Relaxed structures: Pb5S3Se2

In Pb5S3Se2, one S atom in 9 (site 1 of 2) was replaced by P, As or Te. All runs used one cell of 30 atoms, in which the atoms and the lattice relaxed.

Pb5S3Se2 (Fmmm), relaxed in r2SCAN:
{"group": "Fmmm", "cell": {"a": 6.058, "b": 6.077, "c": 30.24}, "sites": [["Pb", "4b", 0, 0, 0.5], ["Pb", "8i", 0, 0, 0.0979], ["Pb", "8i", 0, 0, 0.3025], ["S", "4a", 0, 0, 0], ["S", "8i", 0, 0, 0.4015], ["Se", "8i", 0, 0, 0.1995]]}

Pb5S3Se2 (Fmmm), relaxed in PBEsol:
{"group": "Fmmm", "cell": {"a": 5.984, "b": 6.006, "c": 29.872}, "sites": [["Pb", "4a", 0, 0, 0], ["Pb", "8i", 0, 0, 0.1975], ["Pb", "8i", 0, 0, 0.402], ["S", "4b", 0, 0, 0.5], ["S", "8i", 0, 0, 0.0985], ["Se", "8i", 0, 0, 0.3003]]}

Pb5S3Se2 (Fmmm), relaxed in r2SCAN+rVV10:
{"group": "Fmmm", "cell": {"a": 6.023, "b": 6.042, "c": 30.069}, "sites": [["Pb", "4a", 0, 0, 0], ["Pb", "8i", 0, 0, 0.1975], ["Pb", "8i", 0, 0, 0.402], ["S", "4b", 0, 0, 0.5], ["S", "8i", 0, 0, 0.0985], ["Se", "8i", 0, 0, 0.3004]]}

Pb5S3Se2 (Fmmm), relaxed in HSE06:
{"group": "Fmmm", "cell": {"a": 6.052, "b": 6.074, "c": 30.207}, "sites": [["Pb", "4a", 0, 0, 0], ["Pb", "8i", 0, 0, 0.1975], ["Pb", "8i", 0, 0, 0.4021], ["S", "4b", 0, 0, 0.5], ["S", "8i", 0, 0, 0.0985], ["Se", "8i", 0, 0, 0.3005]]}

P substituting for S (site 1 of 2) in Pb5S3Se2 (Fmmm), 1 in 9, relaxed in r2SCAN:
30
Lattice="4.2641 4.2641 0 4.2876 -8.5517 0 2.132 2.132 -15.1438" pbc="T T T"
Pb 6.411 -2.147 -15.12
Pb 2.132 2.132 -15.083
Pb 6.405 2.123 -15.12
S 4.264 4.264 -15.13
S 6.451 -2.187 -12.158
Pb 8.599 -0.071 -12.189
Pb 4.217 0.047 -12.189
P 2.132 2.132 -12.161
S 6.365 2.163 -12.158
Pb 4.264 4.264 -12.2
Pb 2.132 2.132 -9.263
Pb 6.411 -2.147 -9.21
Pb 6.405 2.123 -9.21
Se 4.284 -4.284 -9.087
Se 4.268 -0.004 -9.087
Se 4.264 4.264 -9.094
Pb 4.285 -4.285 -5.967
Se 6.409 -2.145 -6.046
Pb 4.266 -0.002 -5.967
Se 2.132 2.132 -6
Se 6.407 2.121 -6.046
Pb 4.264 4.264 -5.955
S 4.278 -4.278 -2.978
Pb 6.42 -2.156 -2.955
Pb 2.132 -2.132 -2.955
S 4.273 -0.009 -2.978
Pb 2.132 2.132 -2.963
S 4.264 4.264 -3.03
S 2.14 -2.14 -0.001
S 6.411 -2.147 -0.001

P substituting for S (site 1 of 2) in Pb5S3Se2 (Fmmm), 1 in 9, relaxed in PBEsol:
30
Lattice="4.2226 4.2226 0 4.2251 -8.4477 0 2.1113 2.1113 -14.9305" pbc="T T T"
Pb 6.335 -2.112 -14.909
Pb 2.111 2.111 -14.876
Pb 6.335 2.11 -14.909
S 4.223 4.223 -14.928
S 6.362 -2.14 -11.986
Pb 4.177 0.046 -12.011
Pb 8.494 -0.048 -12.011
P 2.111 2.111 -11.988
S 6.308 2.137 -11.986
Pb 4.223 4.223 -12.017
Pb 6.335 -2.112 -9.068
Pb 2.111 2.111 -9.119
Pb 6.336 2.11 -9.068
Se 4.223 4.223 -8.956
Se 4.226 -4.226 -8.95
Se 4.221 0.001 -8.95
Se 6.333 -2.11 -5.975
Se 6.337 2.108 -5.975
Pb 4.229 -4.229 -5.884
Pb 4.219 0.004 -5.884
Se 2.111 2.111 -5.943
Pb 4.223 4.223 -5.881
S 4.223 4.223 -2.974
S 4.222 -4.222 -2.933
Pb 2.105 -2.105 -2.919
Pb 6.342 -2.12 -2.919
S 4.226 -0.003 -2.933
Pb 2.111 2.111 -2.925
S 2.114 -2.114 -0.006
S 6.334 -2.111 -0.006

P substituting for S (site 1 of 2) in Pb5S3Se2 (Fmmm), 1 in 9, relaxed in r2SCAN+rVV10:
30
Lattice="4.2403 4.2403 0 4.2608 -8.5011 0 2.1201 2.1201 -15.0502" pbc="T T T"
Pb 6.373 -2.132 -15.028
Pb 2.12 2.12 -14.993
Pb 6.369 2.112 -15.028
S 4.24 4.24 -15.042
S 6.408 -2.168 -12.081
Pb 8.544 -0.063 -12.11
Pb 4.198 0.043 -12.11
P 2.12 2.12 -12.084
S 6.333 2.147 -12.081
Pb 4.24 4.24 -12.12
Pb 2.12 2.12 -9.197
Pb 6.373 -2.132 -9.147
Pb 6.369 2.112 -9.147
Se 4.258 -4.258 -9.025
Se 4.244 -0.003 -9.025
Se 4.24 4.24 -9.032
Se 6.371 -2.131 -6.015
Se 2.12 2.12 -5.975
Se 6.37 2.11 -6.015
Pb 4.26 -4.26 -5.934
Pb 4.241 -0.001 -5.934
Pb 4.24 4.24 -5.925
S 4.252 -4.252 -2.96
S 4.249 -0.008 -2.96
S 4.24 4.24 -3.007
Pb 2.119 -2.119 -2.939
Pb 6.382 -2.142 -2.939
Pb 2.12 2.12 -2.945
S 2.128 -2.128 -0.003
S 6.373 -2.133 -0.003

P substituting for S (site 1 of 2) in Pb5S3Se2 (Fmmm), 1 in 9, relaxed in HSE06:
30
Lattice="4.2574 4.2574 0 4.2868 -8.5443 0 2.1287 2.1287 -15.128" pbc="T T T"
Pb 6.406 -2.149 -15.109
S 4.265 -0.008 -15.124
S 8.537 -0.022 -15.124
Pb 2.129 2.129 -15.083
Pb 6.396 2.119 -15.109
S 4.257 4.257 -15.097
Pb 8.581 -0.066 -12.174
Pb 4.22 0.037 -12.174
Pb 4.257 4.257 -12.186
S 6.454 -2.197 -12.144
P 2.129 2.129 -12.145
S 6.348 2.167 -12.144
Pb 6.406 -2.149 -9.195
Pb 2.129 2.129 -9.23
Pb 6.395 2.119 -9.195
Se 4.282 -4.282 -9.082
Se 4.262 -0.005 -9.082
Se 4.257 4.257 -9.096
Pb 4.281 -4.281 -5.964
Se 6.403 -2.146 -6.035
Pb 4.264 -0.006 -5.964
Se 2.129 2.129 -5.981
Se 6.398 2.117 -6.035
Pb 4.257 4.257 -5.955
S 4.276 -4.276 -2.977
Pb 6.413 -2.155 -2.957
Pb 2.131 -2.131 -2.957
S 4.268 -0.011 -2.977
Pb 2.129 2.129 -2.968
S 4.257 4.257 -3.037

As substituting for S (site 1 of 2) in Pb5S3Se2 (Fmmm), 1 in 9, relaxed in r2SCAN:
30
Lattice="4.2717 4.2717 0 4.2938 -8.5655 0 2.1359 2.1359 -15.1608" pbc="T T T"
Pb 6.424 -2.152 -15.151
Pb 6.413 2.13 -15.151
S 6.456 -2.184 -12.166
Pb 4.266 0.006 -12.207
Pb 8.571 -0.028 -12.207
As 2.136 2.136 -12.166
S 6.381 2.162 -12.166
Pb 4.272 4.272 -12.214
Pb 6.426 -2.154 -9.217
Pb 2.136 2.136 -9.196
Pb 6.411 2.132 -9.217
Se 4.286 -4.286 -9.089
Se 4.28 -0.008 -9.089
Se 4.272 4.272 -9.088
Pb 4.287 -4.287 -5.987
Se 6.419 -2.148 -6.048
Pb 4.278 -0.006 -5.987
Se 2.136 2.136 -5.999
Se 6.418 2.126 -6.048
Pb 4.272 4.272 -5.968
S 4.284 -4.284 -2.975
Pb 6.424 -2.152 -2.965
Pb 2.142 -2.142 -2.965
S 4.282 -0.01 -2.975
Pb 2.136 2.136 -2.968
S 4.272 4.272 -3.034
S 2.149 -2.149 -0.005
S 6.417 -2.145 -0.005
Pb 0 0 0.001
S 2.136 2.136 0.001

As substituting for S (site 1 of 2) in Pb5S3Se2 (Fmmm), 1 in 9, relaxed in PBEsol:
30
Lattice="4.2286 4.2286 0 4.2358 -8.4644 0 2.1143 2.1143 -14.9618" pbc="T T T"
Pb 6.35 -2.121 -14.95
Pb 6.343 2.114 -14.95
S 6.373 -2.144 -12.012
Pb 4.229 0 -12.038
Pb 8.464 -0.007 -12.038
As 2.114 2.114 -12.004
S 6.32 2.137 -12.012
Pb 4.229 4.229 -12.043
Pb 6.351 -2.123 -9.083
Pb 2.114 2.114 -9.055
Pb 6.342 2.115 -9.083
Se 4.231 -4.231 -8.966
Se 4.233 -0.005 -8.966
Se 4.229 4.229 -8.967
Se 6.345 -2.116 -5.987
Se 6.348 2.109 -5.987
Pb 4.234 -4.234 -5.9
Pb 4.23 -0.002 -5.9
Se 2.114 2.114 -5.937
Pb 4.229 4.229 -5.898
S 4.229 4.229 -2.992
S 4.23 -4.23 -2.939
Pb 2.115 -2.115 -2.929
Pb 6.349 -2.12 -2.929
S 4.234 -0.006 -2.939
Pb 2.114 2.114 -2.928
S 2.123 -2.123 -0.01
S 6.341 -2.113 -0.01
S 2.114 2.114 -0.006
Pb 4.229 4.229 -0.006

As substituting for S (site 1 of 2) in Pb5S3Se2 (Fmmm), 1 in 9, relaxed in r2SCAN+rVV10:
30
Lattice="4.2487 4.2487 0 4.2669 -8.5157 0 2.1244 2.1244 -15.0705" pbc="T T T"
Pb 6.388 -2.139 -15.055
Pb 2.124 2.124 -15.068
Pb 6.377 2.121 -15.055
S 6.415 -2.167 -12.099
Pb 4.245 0.004 -12.127
Pb 8.519 -0.022 -12.127
As 2.124 2.124 -12.093
S 6.349 2.149 -12.099
Pb 4.249 4.249 -12.134
Pb 6.389 -2.14 -9.15
Pb 6.375 2.122 -9.15
Pb 2.124 2.124 -9.13
Se 4.259 -4.259 -9.036
Se 4.257 -0.008 -9.036
Se 4.249 4.249 -9.039
Se 6.382 -2.133 -6.024
Se 2.124 2.124 -5.969
Se 6.383 2.115 -6.024
Pb 4.263 -4.263 -5.947
Pb 4.253 -0.004 -5.947
Pb 4.249 4.249 -5.94
S 4.258 -4.258 -2.964
S 4.258 -0.009 -2.964
S 4.249 4.249 -3.023
Pb 2.128 -2.128 -2.945
Pb 6.388 -2.139 -2.945
Pb 2.124 2.124 -2.948
S 2.136 -2.136 -0.009
S 6.379 -2.131 -0.009
S 2.124 2.124 0

As substituting for S (site 1 of 2) in Pb5S3Se2 (Fmmm), 1 in 9, relaxed in HSE06:
30
Lattice="4.2649 4.2649 0 4.297 -8.5619 0 2.1325 2.1325 -15.1541" pbc="T T T"
Pb 6.422 -2.157 -15.151
Pb 6.405 2.125 -15.151
S 4.265 4.265 -15.137
S 6.458 -2.193 -12.162
Pb 4.278 -0.014 -12.199
Pb 8.548 -0.018 -12.199
As 2.132 2.132 -12.156
S 6.369 2.161 -12.162
Pb 4.265 4.265 -12.209
Pb 6.425 -2.16 -9.203
Pb 2.132 2.132 -9.157
Pb 6.402 2.128 -9.203
Se 4.287 -4.287 -9.093
Se 4.275 -0.01 -9.093
Se 4.265 4.265 -9.099
Pb 4.285 -4.285 -5.983
Se 6.416 -2.151 -6.045
Pb 4.277 -0.012 -5.983
Se 2.132 2.132 -5.982
Se 6.411 2.119 -6.045
Pb 4.265 4.265 -5.969
S 4.284 -4.284 -2.975
Pb 6.418 -2.154 -2.97
Pb 2.143 -2.143 -2.97
S 4.278 -0.013 -2.975
Pb 2.132 2.132 -2.976
S 4.265 4.265 -3.041
S 6.416 -2.151 -0.002
S 2.145 -2.145 -0.002
Pb 4.265 4.265 -0.022

Te substituting for S (site 1 of 2) in Pb5S3Se2 (Fmmm), 1 in 9, relaxed in r2SCAN:
30
Lattice="4.3304 4.3304 0 4.2959 -8.6262 0 2.1652 2.1652 -15.2154" pbc="T T T"
Pb 4.418 -0.088 -12.256
Pb 8.538 0.122 -12.256
Pb 4.33 4.33 -12.254
S 6.497 -2.167 -12.209
Te 2.165 2.165 -12.185
S 6.459 2.202 -12.209
Pb 6.485 -2.155 -9.22
Pb 6.472 2.189 -9.22
Se 4.3 -4.3 -9.122
Se 4.326 0.004 -9.122
Se 4.33 4.33 -9.124
Pb 2.165 2.165 -9.018
Se 6.471 -2.141 -6.061
Se 6.486 2.175 -6.061
Pb 4.293 -4.293 -6.036
Pb 4.333 -0.003 -6.036
Se 2.165 2.165 -5.979
Pb 4.33 4.33 -6.015
S 4.33 4.33 -3.055
S 4.301 -4.301 -2.98
Pb 2.172 -2.172 -2.989
Pb 6.454 -2.123 -2.989
S 4.325 0.005 -2.98
Pb 2.165 2.165 -2.974
Pb 4.33 4.33 -0.152
Pb 4.318 -4.318 -0.026
S 2.163 -2.163 -0.008
S 6.464 -2.133 -0.008
Pb 4.309 0.022 -0.026
S 2.165 2.165 -0.012

Te substituting for S (site 1 of 2) in Pb5S3Se2 (Fmmm), 1 in 9, relaxed in PBEsol:
30
Lattice="4.2791 4.2791 0 4.2421 -8.5212 0 2.1396 2.1396 -15.0273" pbc="T T T"
S 6.425 -2.146 -12.068
Pb 4.366 -0.087 -12.095
Pb 8.435 0.124 -12.095
S 6.376 2.183 -12.068
Pb 4.279 4.279 -12.095
Te 2.14 2.14 -12.034
Pb 6.404 -2.125 -9.098
Pb 6.396 2.162 -9.098
Se 4.248 -4.248 -9.016
Se 4.273 0.006 -9.016
Se 4.279 4.279 -9.019
Pb 2.14 2.14 -8.901
Se 6.393 -2.114 -6.001
Se 6.407 2.151 -6.001
Pb 4.243 -4.243 -5.945
Pb 4.278 0.001 -5.945
Se 2.14 2.14 -5.905
Pb 4.279 4.279 -5.947
S 4.25 -4.25 -2.957
Pb 2.141 -2.141 -2.951
Pb 6.38 -2.101 -2.951
S 4.271 0.008 -2.957
S 4.279 4.279 -3.028
Pb 2.14 2.14 -2.928
Pb 4.279 4.279 -0.146
Pb 4.264 -4.264 -0.014
S 2.134 -2.134 -0.013
S 6.387 -2.108 -0.013
Pb 4.257 0.022 -0.014
S 2.14 2.14 -0.007

Te substituting for S (site 1 of 2) in Pb5S3Se2 (Fmmm), 1 in 9, relaxed in r2SCAN+rVV10:
30
Lattice="4.3049 4.3049 0 4.2714 -8.5763 0 2.1524 2.1524 -15.1264" pbc="T T T"
Pb 4.392 -0.087 -12.173
Pb 8.489 0.121 -12.173
Pb 4.305 4.305 -12.171
S 6.463 -2.158 -12.147
Te 2.152 2.152 -12.118
S 6.418 2.192 -12.147
Pb 6.446 -2.141 -9.154
Pb 6.435 2.174 -9.154
Se 4.276 -4.276 -9.077
Se 4.3 0.005 -9.077
Se 4.305 4.305 -9.078
Pb 2.152 2.152 -8.963
Pb 4.271 -4.271 -5.988
Se 6.434 -2.129 -6.039
Pb 4.306 -0.001 -5.988
Se 6.447 2.163 -6.039
Pb 4.305 4.305 -5.981
Se 2.152 2.152 -5.948
S 4.277 -4.277 -2.976
Pb 2.158 -2.158 -2.968
Pb 6.419 -2.114 -2.968
S 4.299 0.006 -2.976
Pb 2.152 2.152 -2.952
S 4.305 4.305 -3.048
Pb 4.305 4.305 -0.148
Pb 4.294 -4.294 -0.013
S 2.149 -2.149 -0.014
S 6.427 -2.123 -0.014
Pb 4.283 0.022 -0.013
S 2.152 2.152 -0.011

Te substituting for S (site 1 of 2) in Pb5S3Se2 (Fmmm), 1 in 9, relaxed in HSE06:
30
Lattice="4.3283 4.3283 0 4.2897 -8.6181 0 2.1642 2.1642 -15.2001" pbc="T T T"
Pb 4.413 -0.085 -12.251
Pb 8.533 0.124 -12.251
S 6.491 -2.162 -12.188
Te 2.164 2.164 -12.165
S 6.456 2.201 -12.188
Pb 4.328 4.328 -12.247
Pb 6.48 -2.152 -9.22
Pb 6.466 2.191 -9.22
Se 4.296 -4.296 -9.108
Se 4.322 0.006 -9.108
Se 4.328 4.328 -9.113
Pb 2.164 2.164 -9.011
Pb 4.288 -4.288 -6.042
Se 6.465 -2.137 -6.048
Pb 4.33 -0.002 -6.042
Se 2.164 2.164 -5.972
Se 6.481 2.175 -6.048
Pb 4.328 4.328 -6.01
S 4.296 -4.296 -2.968
Pb 2.171 -2.171 -2.99
Pb 6.448 -2.119 -2.99
S 4.322 0.006 -2.968
Pb 2.164 2.164 -2.974
S 4.328 4.328 -3.045
Pb 4.328 4.328 -0.15
Pb 4.313 -4.313 -0.035
S 2.159 -2.159 -0.002
S 6.459 -2.13 -0.002
Pb 4.305 0.023 -0.035
S 2.164 2.164 -0.01
